Magnetic moments of Cr2Co21B6 (Fm-3m)

The starting structure is Materials Project mp-542727.

VASP relaxed the atoms and the lattice in PBE, with PBE PAW potentials (B, Cr_pv, Co), a 520 eV cutoff, Gaussian smearing of 0.1 eV and 5×5×5 k-points along the computed cell's own vectors. The spins are collinear and spin–orbit coupling is left out, so no moment has an orbital part. An atom's moment is the part within a sphere round it, so the atoms' moments needn't add up to the cell's. In a test, such moments on V to Ni lay typically 0.2 to 0.4 μB from measured ordered moments.

Computing times, on virtual CPUs of a shared server
Method | k-points | Work | Runs | Total CPU time
PBE (VASP) | 5×5×5 | 1 cell of 29 atoms, relaxed | 2 | 75 min
A total includes any relaxation, mostly from another method's geometry, and further runs for band edges, spin states, other properties or references, whose cells and meshes can differ.

The PBE formation energy is against the pure elements, each relaxed by the same method, and has no fitted corrections. In a test on known compounds, such values lay typically 0.05 eV per atom from measured enthalpies, and over 0.18 in one case of ten. It doesn't show whether the crystal is stable against other compounds.

Net spin moment of the 29-atom cell: PBE gives 19.93 μB
Formation energy: PBE gives −0.172 eV/atom
Volume: PBE gives 9.62 Å³ per atom

In PBE the state given has parallel spins, and no gap or one of under 0.1 eV. Its spins started with sizes of 3 μB on Cr and 2.5 μB on Co. The crystal was relaxed from a start with parallel spins. No other order was tried, so the true one is left open. The relaxation kept the symmetry of the atoms and their starting spins. Any distortions of under 0.02 Å were then averaged out.

The crystal is cubic, Fm-3m (No. 225), with a = 10.372 Å. These and the sites are of the conventional cell, and the computed one has 29 atoms.

Element | Site | Position | Spin moment in PBE (μB)
B | 24e | 0, 0, 0.2757 | −0.06
Cr | 8c | 1/4, 1/4, 1/4 | 0.08
Co | 4a | 0, 0, 0 | 1.68
Co | 32f | 0.1208, 0.1208, 0.3792 | 0.46
Co | 48h | 0, 0.1694, 0.1694 | 1.25